Relaxed structures: Ti4CrC2N3

In Ti4CrC2N3, one N atom in 12 (site 1 of 3) was replaced by F or S. All runs used one cell of 40 atoms, in which the atoms and the lattice relaxed.

Ti4CrC2N3 (R3m), spin-polarized, relaxed in r2SCAN:
{"group": "R3m", "cell": {"a": 3.018, "c": 36.6}, "sites": [["C", "3a", 0, 0, 0.101], ["C", "3a", 0, 0, 0.698], ["Cr", "3a", 0, 0, 0.5996], ["N", "3a", 0, 0, 0.2973], ["N", "3a", 0, 0, 0.5023], ["N", "3a", 0, 0, 0.9011], ["Ti", "3a", 0, 0, 0.2018], ["Ti", "3a", 0, 0, 0.3998], ["Ti", "3a", 0, 0, 0.8002], ["Ti", "3a", 0, 0, 0.999]]}

F substituting for N (site 1 of 3) in Ti4CrC2N3 (R3m), 1 in 12, spin-polarized, relaxed in r2SCAN:
{"group": "R3m", "cell": {"a": 6.06, "c": 36.666}, "sites": [["C", "3a", 0, 0, 0.3009], ["C", "3a", 0, 0, 0.8987], ["C", "9b", 0.0015, 0.5007, 0.3021], ["C", "9b", 0.1668, 0.3335, 0.2321], ["Cr", "3a", 0, 0, 0.4002], ["Cr", "9b", 0.1762, 0.3525, 0.7371], ["F", "3a", 0, 0, 0.7028], ["N", "3a", 0, 0, 0.0986], ["N", "3a", 0, 0, 0.4977], ["N", "9b", 0.0005, 0.5003, 0.4978], ["N", "9b", 0.1672, 0.3343, 0.0358], ["N", "9b", 0.168, 0.3361, 0.4317], ["Ti", "3a", 0, 0, 0.0011], ["Ti", "3a", 0, 0, 0.1998], ["Ti", "3a", 0, 0, 0.6003], ["Ti", "3a", 0, 0, 0.7983], ["Ti", "9b", 0.0017, 0.5009, 0.5996], ["Ti", "9b", 0.0161, 0.508, 0.9989], ["Ti", "9b", 0.1669, 0.3339, 0.5334], ["Ti", "9b", 0.1677, 0.3354, 0.1321]]}

F substituting for N (site 1 of 3) in Ti4CrC2N3 (R3m), 1 in 12, spin-polarized, relaxed in PBEsol:
{"group": "R3m", "cell": {"a": 6.011, "c": 36.157}, "sites": [["C", "3a", 0, 0, 0.3013], ["C", "3a", 0, 0, 0.8987], ["C", "9b", 0, 0.5, 0.8988], ["C", "9b", 0.0012, 0.5006, 0.3022], ["Cr", "3a", 0, 0, 0.4001], ["Cr", "9b", 0.1809, 0.3619, 0.7389], ["F", "3a", 0, 0, 0.7013], ["N", "3a", 0, 0, 0.0998], ["N", "3a", 0, 0, 0.4973], ["N", "9b", 0.0005, 0.5003, 0.7029], ["N", "9b", 0.0007, 0.5003, 0.4975], ["N", "9b", 0.168, 0.3361, 0.4302], ["Ti", "3a", 0, 0, 0.0024], ["Ti", "3a", 0, 0, 0.1994], ["Ti", "3a", 0, 0, 0.6005], ["Ti", "3a", 0, 0, 0.7959], ["Ti", "9b", 0.0016, 0.5008, 0.6], ["Ti", "9b", 0.0146, 0.5073, 0.0002], ["Ti", "9b", 0.1672, 0.3344, 0.5328], ["Ti", "9b", 0.1689, 0.3378, 0.1309]]}

S substituting for N (site 1 of 3) in Ti4CrC2N3 (R3m), 1 in 12, spin-polarized, relaxed in r2SCAN:
{"group": "R3m", "cell": {"a": 6.09, "c": 36.98}, "sites": [["C", "3a", 0, 0, 0.2995], ["C", "3a", 0, 0, 0.8984], ["C", "9b", 0.1669, 0.3337, 0.2317], ["C", "9b", 0.1671, 0.3341, 0.6343], ["Cr", "3a", 0, 0, 0.4], ["Cr", "9b", 0.1768, 0.3536, 0.7372], ["N", "3a", 0, 0, 0.1013], ["N", "3a", 0, 0, 0.4983], ["N", "9b", 0.001, 0.5005, 0.4981], ["N", "9b", 0.001, 0.5005, 0.7027], ["N", "9b", 0.0026, 0.5013, 0.1001], ["S", "3a", 0, 0, 0.7038], ["Ti", "3a", 0, 0, 0.0007], ["Ti", "3a", 0, 0, 0.1998], ["Ti", "3a", 0, 0, 0.5993], ["Ti", "3a", 0, 0, 0.7994], ["Ti", "9b", 0.0026, 0.5013, 0.599], ["Ti", "9b", 0.0155, 0.5078, 0.9974], ["Ti", "9b", 0.1669, 0.3337, 0.5334], ["Ti", "9b", 0.1677, 0.3354, 0.1325]]}

S substituting for N (site 1 of 3) in Ti4CrC2N3 (R3m), 1 in 12, spin-polarized, relaxed in PBEsol:
{"group": "R3m", "cell": {"a": 6.016, "c": 36.572}, "sites": [["C", "3a", 0, 0, 0.3002], ["C", "3a", 0, 0, 0.8987], ["C", "9b", 0.0001, 0.5, 0.8987], ["C", "9b", 0.0003, 0.5002, 0.3013], ["Cr", "3a", 0, 0, 0.4], ["Cr", "9b", 0.1958, 0.3915, 0.7351], ["N", "3a", 0, 0, 0.1031], ["N", "3a", 0, 0, 0.4979], ["N", "9b", 0.002, 0.501, 0.4978], ["N", "9b", 0.0038, 0.5019, 0.0988], ["N", "9b", 0.1673, 0.3346, 0.0363], ["S", "3a", 0, 0, 0.7083], ["Ti", "3a", 0, 0, 0.0016], ["Ti", "3a", 0, 0, 0.1992], ["Ti", "3a", 0, 0, 0.5995], ["Ti", "3a", 0, 0, 0.797], ["Ti", "9b", 0.002, 0.501, 0.5991], ["Ti", "9b", 0.0121, 0.5061, 0.9986], ["Ti", "9b", 0.1675, 0.3349, 0.5328], ["Ti", "9b", 0.1697, 0.3394, 0.133]]}
